Relaxed structures: GeSi5N8

In GeSi5N8, every Ge atom was replaced by Ti or Hf. Each began in the structure of GeSi5N8, and the atoms and the lattice relaxed within its symmetry.

TiSi5N8 (I-4), relaxed in PBEsol (Quantum ESPRESSO):
{"group": "I-4", "cell": {"a": 6.559, "c": 6.548}, "sites": [["N", "8g", 0.0334, 0.7784, 0.1517], ["N", "8g", 0.0356, 0.7331, 0.5869], ["Si", "2a", 0, 0, 0], ["Si", "8g", 0.1186, 0.2493, 0.3728], ["Ti", "2d", 0, 0.5, 0.75]]}

HfSi5N8 (I-4), held on the lattice of GeSi5N8, relaxed in PBEsol (Quantum ESPRESSO):
{"group": "I-4", "cell": {"a": 6.497, "c": 6.544}, "sites": [["Hf", "2d", 0, 0.5, 0.75], ["N", "8g", 0.0334, 0.7732, 0.1456], ["N", "8g", 0.0366, 0.7463, 0.5843], ["Si", "2a", 0, 0, 0], ["Si", "8g", 0.1113, 0.248, 0.3711]]}
